Relaxed structures: ScBi3Ru2O9

Hydrostatic pressure was applied to ScBi3Ru2O9. The atoms and the lattice relaxed at each pressure.

ScBi3Ru2O9 (C2/m), spin-polarized, unstable to distortion according to a learned potential, relaxed in r2SCAN:
{"group": "C2/m", "cell": {"a": 16.867, "b": 5.817, "c": 4.028, "beta": 94.66}, "sites": [["Bi", "2b", 0, 0.5, 0], ["Bi", "4i", 0.1604, 0, 0.1723], ["O", "2a", 0, 0, 0], ["O", "4f", 0.25, 0.25, 0.5], ["O", "4i", 0.1481, 0.5, 0.9929], ["O", "8j", 0.0871, 0.2475, 0.4611], ["Ru", "4i", 0.1669, 0.5, 0.5062], ["Sc", "2c", 0, 0, 0.5]]}

ScBi3Ru2O9 (C2/m), spin-polarized, unstable to distortion according to a learned potential, relaxed in HSE06:
{"group": "C2/m", "cell": {"a": 16.647, "b": 5.842, "c": 4.046, "beta": 94.55}, "sites": [["Bi", "2b", 0, 0.5, 0], ["Bi", "4i", 0.1628, 0, 0.1806], ["O", "2a", 0, 0, 0], ["O", "4f", 0.25, 0.25, 0.5], ["O", "4i", 0.1483, 0.5, 0.9886], ["O", "8j", 0.0856, 0.2485, 0.4522], ["Ru", "4i", 0.1652, 0.5, 0.4969], ["Sc", "2c", 0, 0, 0.5]]}

ScBi3Ru2O9 (C2/m), at 5 GPa, spin-polarized, relaxed in r2SCAN:
{"group": "C2/m", "cell": {"a": 16.702, "b": 5.758, "c": 3.982, "beta": 94.69}, "sites": [["Bi", "2b", 0, 0.5, 0], ["Bi", "4i", 0.1603, 0, 0.1623], ["O", "2a", 0, 0, 0], ["O", "4f", 0.25, 0.25, 0.5], ["O", "4i", 0.1487, 0.5, 0.9971], ["O", "8j", 0.087, 0.2479, 0.4644], ["Ru", "4i", 0.1672, 0.5, 0.5089], ["Sc", "2c", 0, 0, 0.5]]}

ScBi3Ru2O9 (C2/m), at 5 GPa, spin-polarized, relaxed in PBEsol:
{"group": "C2/m", "cell": {"a": 16.617, "b": 5.684, "c": 3.956, "beta": 94.94}, "sites": [["Bi", "2b", 0, 0.5, 0], ["Bi", "4i", 0.1593, 0, 0.1439], ["O", "2a", 0, 0, 0], ["O", "4f", 0.25, 0.25, 0.5], ["O", "4i", 0.1496, 0.5, 0.0048], ["O", "8j", 0.0871, 0.251, 0.4763], ["Ru", "4i", 0.168, 0.5, 0.5132], ["Sc", "2c", 0, 0, 0.5]]}

ScBi3Ru2O9 (C2/m), at 5 GPa, spin-polarized, relaxed in HSE06:
{"group": "C2/m", "cell": {"a": 16.478, "b": 5.79, "c": 3.996, "beta": 94.39}, "sites": [["Bi", "2b", 0, 0.5, 0], ["Bi", "4i", 0.163, 0, 0.1704], ["O", "2a", 0, 0, 0], ["O", "4f", 0.25, 0.25, 0.5], ["O", "4i", 0.1494, 0.5, 0.9907], ["O", "8j", 0.0856, 0.2488, 0.4539], ["Ru", "4i", 0.1656, 0.5, 0.4982], ["Sc", "2c", 0, 0, 0.5]]}

ScBi3Ru2O9 (C2/m), at 10 GPa, spin-polarized, relaxed in r2SCAN:
{"group": "C2/m", "cell": {"a": 16.561, "b": 5.703, "c": 3.944, "beta": 94.83}, "sites": [["Bi", "2b", 0, 0.5, 0], ["Bi", "4i", 0.1602, 0, 0.1535], ["O", "2a", 0, 0, 0], ["O", "4f", 0.25, 0.25, 0.5], ["O", "4i", 0.1492, 0.5, 0.0022], ["O", "8j", 0.087, 0.2481, 0.4689], ["Ru", "4i", 0.1675, 0.5, 0.5132], ["Sc", "2c", 0, 0, 0.5]]}

ScBi3Ru2O9 (C2/m), at 10 GPa, spin-polarized, relaxed in PBEsol (doubtful):
{"group": "C2/m", "cell": {"a": 16.541, "b": 5.605, "c": 3.914, "beta": 95.08}, "sites": [["Bi", "2b", 0, 0.5, 0], ["Bi", "4i", 0.1589, 0, 0.1314], ["O", "2a", 0, 0, 0], ["O", "4f", 0.25, 0.25, 0.5], ["O", "4i", 0.1499, 0.5, 0.0129], ["O", "8j", 0.0872, 0.251, 0.4858], ["Ru", "4i", 0.1683, 0.5, 0.52], ["Sc", "2c", 0, 0, 0.5]]}

ScBi3Ru2O9 (C2/m), at 10 GPa, spin-polarized, relaxed in HSE06:
{"group": "C2/m", "cell": {"a": 16.33, "b": 5.742, "c": 3.953, "beta": 94.23}, "sites": [["Bi", "2b", 0, 0.5, 0], ["Bi", "4i", 0.1631, 0, 0.161], ["O", "2a", 0, 0, 0], ["O", "4f", 0.25, 0.25, 0.5], ["O", "4i", 0.1503, 0.5, 0.9925], ["O", "8j", 0.0856, 0.2489, 0.4555], ["Ru", "4i", 0.166, 0.5, 0.4995], ["Sc", "2c", 0, 0, 0.5]]}

ScBi3Ru2O9 (C2/m), at 15 GPa, spin-polarized, relaxed in r2SCAN:
{"group": "C2/m", "cell": {"a": 16.45, "b": 5.648, "c": 3.91, "beta": 95.09}, "sites": [["Bi", "2b", 0, 0.5, 0], ["Bi", "4i", 0.1601, 0, 0.1456], ["O", "2a", 0, 0, 0], ["O", "4f", 0.25, 0.25, 0.5], ["O", "4i", 0.1493, 0.5, 0.0089], ["O", "8j", 0.087, 0.2482, 0.4752], ["Ru", "4i", 0.1678, 0.5, 0.5194], ["Sc", "2c", 0, 0, 0.5]]}

ScBi3Ru2O9 (C2/m), at 15 GPa, spin-polarized, relaxed in PBEsol (doubtful):
{"group": "C2/m", "cell": {"a": 16.492, "b": 5.527, "c": 3.877, "beta": 95.72}, "sites": [["Bi", "2b", 0, 0.5, 0], ["Bi", "4i", 0.1585, 0, 0.1197], ["O", "2a", 0, 0, 0], ["O", "4f", 0.25, 0.25, 0.5], ["O", "4i", 0.1494, 0.5, 0.0278], ["O", "8j", 0.0874, 0.2511, 0.5019], ["Ru", "4i", 0.1689, 0.5, 0.5343], ["Sc", "2c", 0, 0, 0.5]]}

ScBi3Ru2O9 (C2/m), at 15 GPa, spin-polarized, relaxed in HSE06:
{"group": "C2/m", "cell": {"a": 16.204, "b": 5.697, "c": 3.916, "beta": 94.09}, "sites": [["Bi", "2b", 0, 0.5, 0], ["Bi", "4i", 0.1631, 0, 0.1524], ["O", "2a", 0, 0, 0], ["O", "4f", 0.25, 0.25, 0.5], ["O", "4i", 0.1511, 0.5, 0.9943], ["O", "8j", 0.0857, 0.249, 0.4574], ["Ru", "4i", 0.1663, 0.5, 0.5008], ["Sc", "2c", 0, 0, 0.5]]}

ScBi3Ru2O9 (C2/m), at 20 GPa, spin-polarized, relaxed in r2SCAN (doubtful):
{"group": "C2/m", "cell": {"a": 16.385, "b": 5.583, "c": 3.881, "beta": 95.62}, "sites": [["Bi", "2b", 0, 0.5, 0], ["Bi", "4i", 0.1597, 0, 0.1384], ["O", "2a", 0, 0, 0], ["O", "4f", 0.25, 0.25, 0.5], ["O", "4i", 0.149, 0.5, 0.0191], ["O", "8j", 0.0871, 0.2484, 0.4852], ["Ru", "4i", 0.1682, 0.5, 0.5296], ["Sc", "2c", 0, 0, 0.5]]}

ScBi3Ru2O9 (C2/m), at 20 GPa, spin-polarized, relaxed in PBEsol (doubtful):
{"group": "C2/m", "cell": {"a": 16.491, "b": 5.371, "c": 3.849, "beta": 96.62}, "sites": [["Bi", "2b", 0, 0.5, 0], ["Bi", "4i", 0.1622, 0, 0.0457], ["O", "2a", 0, 0, 0], ["O", "4f", 0.25, 0.25, 0.5], ["O", "4i", 0.1482, 0.5, 0.0769], ["O", "8j", 0.0866, 0.2558, 0.5644], ["Ru", "4i", 0.1704, 0.5, 0.5762], ["Sc", "2c", 0, 0, 0.5]]}

ScBi3Ru2O9 (C2/m), at 20 GPa, spin-polarized, relaxed in HSE06:
{"group": "C2/m", "cell": {"a": 16.131, "b": 5.642, "c": 3.879, "beta": 94.13}, "sites": [["Bi", "2b", 0, 0.5, 0], ["Bi", "4i", 0.1626, 0, 0.1445], ["O", "2a", 0, 0, 0], ["O", "4f", 0.25, 0.25, 0.5], ["O", "4i", 0.1515, 0.5, 0.9977], ["O", "8j", 0.0858, 0.249, 0.4615], ["Ru", "4i", 0.1669, 0.5, 0.5043], ["Sc", "2c", 0, 0, 0.5]]}
